Bi3SbTe4I4 (P3m1)

This crystal was derived from BiTeI (P3m1) by replacing 25% of the Bi by Sb in an ordered pattern.

Method
Our DFT code relaxed the cell in r2SCAN+D3(BJ), with our DFT code's soft PAW datasets, plane waves to 500 eV, Gaussian smearing of 0.02 eV. A copy was also relaxed with the hybrid HSE06+D3(BJ) (our DFT code) and rVV10 (our DFT code).

Computing times, on virtual CPUs of a shared AMD EPYC server
Method | k-points | One run
r2SCAN+D3(BJ) (our DFT code) | 4×3×3 | 99 s on 1 CPU
rVV10 (our DFT code) | 4×3×3 | 75 s on 1 CPU
MS1 (VASP) | 4×3×3 | not given
HSE06+D3(BJ) (our DFT code) | 3×2×2 | 87 s on 2 CPUs
One run is the wall time to compute the 12-atom cell from scratch, at fixed geometry with those k-points, plus any analysis of its bands, orbitals and charges, which differs between methods. Semilocal runs correct the energies, forces and stresses of HSE06+D3(BJ) (our DFT code) for a coarse k-mesh, and a single run's time leaves them out.

Spin-orbit coupling is left out of the properties listed below, though the crystal holds Bi, I, Sb and Te. The formation energy's elemental references include the I2 molecule. HSE06+D3(BJ) (our DFT code): In tests on layered crystals, this functional made a layer's own lattice about 1% too small, and put the layers about 3% too close. The HSE06+D3(BJ) k-mesh is coarse, which can put its gap about 0.05 eV off.

Structure
The crystal is trigonal (P3m1). Its primitive cell in POSCAR format:
Bi3SbTe4I4
1.0
0 0 6.9949
8.6801 0 0
-4.34 7.5172 0
Te I Sb Bi
4 4 1 3
Direct
0.2424 0.1634 0.3269
0.2424 0.1634 0.8366
0.2427 0.6667 0.3333
0.2424 0.6731 0.8366
0.703 0.3332 0.1666
0.6957 0.3333 0.6667
0.703 0.8334 0.1666
0.703 0.8334 0.6668
0.0125 0 0
0.9973 0.998 0.499
0.9973 0.501 0.002
0.9973 0.501 0.499

Properties
Property | r2SCAN+D3(BJ) | HSE06+D3(BJ) | rVV10
Band gap (eV) | 1.36 | 1.42 | 0.92
Formation energy (eV/atom) | −0.497 | −0.504 | −0.505
Volume per atom (Å³) | 38.03 | 35.15 | 38.63
Bulk modulus (GPa) | n/a | 27 | 24
Harmonic-mean electron mass (m_e) | 0.360 | 0.365 | 0.351

In r2SCAN+D3(BJ) the gap is nearly direct in this ordered cell; the valence edge is mainly Te p and I p. Local-orbital LDA in the program CP2K disagrees on the harmonic-mean electron mass, giving 0.533 m_e.

Stability
At 0 K, r2SCAN+D3(BJ) finds no imaginary vibration at the zone centre.